Magnetic moments of SrCr2BiO6 (R3)

The starting structure is Materials Project mp-1218365.

VASP relaxed the atoms and the lattice in PBE+U, with PBE PAW potentials (O, Cr_pv, Sr_sv, Bi), a 520 eV cutoff, Gaussian smearing of 0.05 eV, U = 3.7 eV on Cr d and 5×5×5 k-points along the computed cell's own vectors. r2SCAN was run once at that geometry, with no U, from the same starting spins. Its potential for Cr has the 3p shell in the core. The spins are collinear and spin–orbit coupling is left out, so no moment has an orbital part. An atom's moment is the part within a sphere round it, so the atoms' moments needn't add up to the cell's. In a test, such moments on V to Ni lay typically 0.2 to 0.4 μB from measured ordered moments. In a test, a search of spin orders like the one below ended with antiparallel spins for three in four known antiferromagnets, and with parallel ones for seven in eight ferromagnets.

Computing times, on virtual CPUs of a shared Intel Xeon server
Method | k-points | Work | Runs | Total CPU time
PBE+U (VASP) | 5×5×5 | 1 cell of 10 atoms, relaxed | 7 | 78 min
r2SCAN (VASP) | 5×5×5 | 1 cell of 10 atoms, fixed geometry | 1 | 7.3 min
A total includes any relaxation, mostly from another method's geometry, and further runs for band edges, spin states, other properties or references, whose cells and meshes can differ.

In a metal, r2SCAN tends to overstate moments. The PBE+U formation energy is against the pure elements, each relaxed by the same method but with no U on Cr. It includes the fitted corrections of Wang et al. (2021) that the Materials Project uses: −0.687 eV for each O and −1.999 eV for each Cr. In a test on known compounds, such values lay typically 0.05 eV per atom from measured enthalpies, and over 0.18 in one case of ten. It doesn't show whether the crystal is stable against other compounds.

Property | Method and value
Net spin moment of the 10-atom cell | PBE+U gives 5.00 μB, r2SCAN gives 5.00 μB
Formation energy | PBE+U gives −2.292 eV/atom
Volume | PBE+U gives 12.30 Å³ per atom

In PBE+U the state given has parallel spins, and no gap or one of under 0.1 eV. Its spins started with sizes of 4 μB on Cr. The crystal was first relaxed from a start with parallel spins, and two other patterns of signs were then tried at that geometry. The first state is the one given. The nearest other had antiparallel spins that cancel, and lay 60 meV per atom of Cr above it. An order that wasn't tried may lie lower. The relaxation kept the symmetry of the atoms and their starting spins. Any distortions of under 0.02 Å were then averaged out.

The crystal is trigonal (R3). Its 10-atom cell in POSCAR format:
SrCr2BiO6
1.0
2.7821 1.6063 4.5884
-2.7821 1.6063 4.5884
0 -3.2125 4.5884
O Cr Sr Bi
6 2 1 1
Direct
0.2501 0.67 0.834
0.67 0.834 0.2501
0.834 0.2501 0.67
0.3119 0.1936 0.7265
0.1936 0.7265 0.3119
0.7265 0.3119 0.1936
0.5069 0.5069 0.5069
0.0045 0.0045 0.0045
0.7623 0.7623 0.7623
0.2872 0.2872 0.2872

Spin moments in μB, in the same order of atoms:
PBE+U: −0.16 −0.16 −0.16 −0.06 −0.06 −0.06 2.80 2.81 0.00 −0.04
r2SCAN: −0.10 −0.10 −0.10 −0.03 −0.03 −0.03 2.63 2.65 0.00 −0.01